Relaxed structures: CoGa

In CoGa, every Ga atom was replaced by Al or Ti. Each began in the structure of CoGa, and the atoms and the lattice relaxed within its symmetry.

CoTi (Pm-3m), held on the lattice of CoGa, spin-polarized, relaxed in PBE (Quantum ESPRESSO):
{"group": "Pm-3m", "cell": {"a": 2.883}, "sites": [["Co", "1b", 0.5, 0.5, 0.5], ["Ti", "1a", 0, 0, 0]]}

CoTi (Pm-3m), held on the lattice of CoGa, spin-polarized, relaxed in LDA (VASP) (doubtful):
{"group": "Pm-3m", "cell": {"a": 2.812}, "sites": [["Co", "1b", 0.5, 0.5, 0.5], ["Ti", "1a", 0, 0, 0]]}

CoTi (Pm-3m), held on the lattice of CoGa, spin-polarized, relaxed in r2SCAN (VASP):
{"group": "Pm-3m", "cell": {"a": 2.844}, "sites": [["Co", "1b", 0.5, 0.5, 0.5], ["Ti", "1a", 0, 0, 0]]}
